Trigonal LiNi5 from first principles

LiNi5 was derived from MgNi5 (P-62m) by replacing Mg by Li, then relaxing it anew from a structure of space group R32.

We optimised the atoms and lattice with plane-wave r2SCAN in VASP, keeping the symmetry. We then ran MS0 (VASP) on the result. For comparison we relaxed it with PBEsol (VASP) and the machine-learned potential MACE-MPA-0.

Computing times, on virtual CPUs of a shared Intel Xeon server
Method | k-points | One run
r2SCAN (VASP) | 10×10×10 | not given
r2SCAN (GPAW) | 10×10×10 | 9.3 min on 8 CPUs
PBEsol (VASP) | 10×10×10 | not given
MS0 (VASP) | 10×10×10 | not given
LAK (VASP) | 10×10×10 | not given
RPA@PBEsol (VASP) | n/a | not given
MACE-MPA-0 | n/a | under 1 s on 1 CPU
PBEsol+DMFT (w2dynamics) | 12×12×12 | not given
One run is the wall time to compute the 6-atom cell from scratch, at fixed geometry with those k-points, plus any analysis of its bands, orbitals and charges, which differs between methods. The RPA's time for a cell covers about twenty starts of its program, on the primitive cell and several k-meshes, which count as one run. DMFT's k-points and times are for primitive cells, which can have fewer atoms, and one run covers its bands and all the iterations of its loop.

r2SCAN tends to overstate a metal's moments. MS0 is the first meta-GGA “made simple”. The density of states is a broadened average over interpolated bands, and can be 20% or more from the value at the Fermi level itself. Bulk LiNi5 (R32) was computed with parallel spins. At its relaxed geometry under PBEsol, one antiparallel start ends about 35 meV per magnetic atom higher, and no other order was tried.

data_LiNi5
_symmetry_space_group_name_H-M 'R32'
_symmetry_Int_Tables_number 155
_cell_length_a 4.274
_cell_length_b 4.274
_cell_length_c 11.991
_cell_angle_alpha 90
_cell_angle_beta 90
_cell_angle_gamma 120
loop_
_atom_site_label
_atom_site_fract_x
_atom_site_fract_y
_atom_site_fract_z
Li1 0 0 0
Ni1 0 0 0.3303
Ni2 0 0.6705 0.5

At 0 K, MACE-MPA-0 finds no imaginary vibration in a supercell of 48 atoms. In r2SCAN it is unstable against its elements. The RPA's numerical error is about 5 meV per atom in a crystal with a clear gap and 15 in one without (40 in a magnetic metal), or at times three times that, so it doesn't resolve smaller differences. Its formation energies count from magnetic elements whose own energies can be 0.1 to 0.2 eV per atom off. In RPA@PBEsol (VASP), at the r2SCAN geometry and so with some strain energy, this crystal's formation energy from the elements is 0.004 eV/atom, and another structure, of space group P-62m, lies 7 meV/atom higher.

Property | r2SCAN | PBEsol | MACE-MPA-0 | MS0
Formation energy (eV/atom) | 0.038 | 0.028 | 0.005 | n/a
Spin moment per atom (μB) | 0.52 | 0.44 | n/a | 0.55
Volume per atom (Å³) | 10.54 | 10.38 | 10.95 | n/a
Bulk modulus (GPa) | n/a | n/a | 150 | n/a
Density of states at E_F (states/eV per atom) | 1.11 | 1.56 | n/a | 0.63

It has no band gap in r2SCAN, and the states at the Fermi level are mainly Ni d. Dynamical mean-field theory (PBEsol+DMFT in w2dynamics; U = 8.5 eV and J = 0.93 eV on Ni d) describes the paramagnet at 600 K. Such results depend on U and J. The paramagnet is a Fermi liquid. It has a mass enhancement of 2.3 and no large unscreened d moment.